Relaxed structures: Cs2CdI4

In Cs2CdI4, every Cd atom was replaced by Mg or Zn. Each began in the structure of Cs2CdI4, and the atoms and the lattice relaxed within its symmetry.

Cs2CdI4 (P21/m), relaxed in PBEsol (VASP):
{"group": "P2_1/m", "cell": {"a": 7.867, "b": 8.292, "c": 10.854, "beta": 109.98}, "sites": [["Cd", "2e", 0.3066, 0.25, 0.7186], ["Cs", "2e", 0.2069, 0.75, 0.9132], ["Cs", "2e", 0.3025, 0.75, 0.4623], ["I", "2e", 0.0777, 0.25, 0.8627], ["I", "2e", 0.1371, 0.25, 0.4464], ["I", "4f", 0.4618, 0.0137, 0.2175]]}

Cs2MgI4 (P21/m), relaxed in r2SCAN (VASP):
{"group": "P2_1/m", "cell": {"a": 8.036, "b": 8.413, "c": 11.025, "beta": 109.93}, "sites": [["Cs", "2e", 0.1927, 0.75, 0.9109], ["Cs", "2e", 0.3063, 0.75, 0.4652], ["I", "2e", 0.0809, 0.25, 0.8553], ["I", "2e", 0.1414, 0.25, 0.4561], ["I", "4f", 0.4747, 0.0055, 0.218], ["Mg", "2e", 0.3056, 0.25, 0.7191]]}

Cs2ZnI4 (P21/m), relaxed in r2SCAN (VASP):
{"group": "P2_1/m", "cell": {"a": 7.851, "b": 8.282, "c": 10.983, "beta": 109.82}, "sites": [["Cs", "2e", 0.1821, 0.75, 0.9055], ["Cs", "2e", 0.3035, 0.75, 0.4658], ["I", "2e", 0.094, 0.25, 0.851], ["I", "2e", 0.1572, 0.25, 0.4688], ["I", "4f", 0.4694, 0.0038, 0.2148], ["Zn", "2e", 0.3211, 0.25, 0.7235]]}

Cs2ZnI4 (P21/m), held on the lattice of Cs2CdI4, relaxed in PBEsol (VASP):
{"group": "P2_1/m", "cell": {"a": 7.867, "b": 8.292, "c": 10.853, "beta": 109.98}, "sites": [["Cs", "2e", 0.1986, 0.75, 0.9119], ["Cs", "2e", 0.3009, 0.75, 0.4626], ["I", "2e", 0.0966, 0.25, 0.8535], ["I", "2e", 0.1538, 0.25, 0.4653], ["I", "4f", 0.4749, 0.0031, 0.2185], ["Zn", "2e", 0.3162, 0.25, 0.7205]]}

Cs2ZnI4 (P21/m), held on the lattice of Cs2CdI4, relaxed in r2SCAN (VASP):
{"group": "P2_1/m", "cell": {"a": 8.042, "b": 8.471, "c": 11.071, "beta": 110.06}, "sites": [["Cs", "2e", 0.1954, 0.75, 0.9118], ["Cs", "2e", 0.3033, 0.75, 0.4635], ["I", "2e", 0.0963, 0.25, 0.8501], ["I", "2e", 0.1508, 0.25, 0.4662], ["I", "4f", 0.4814, 0.5007, 0.2203], ["Zn", "2e", 0.3123, 0.25, 0.7184]]}
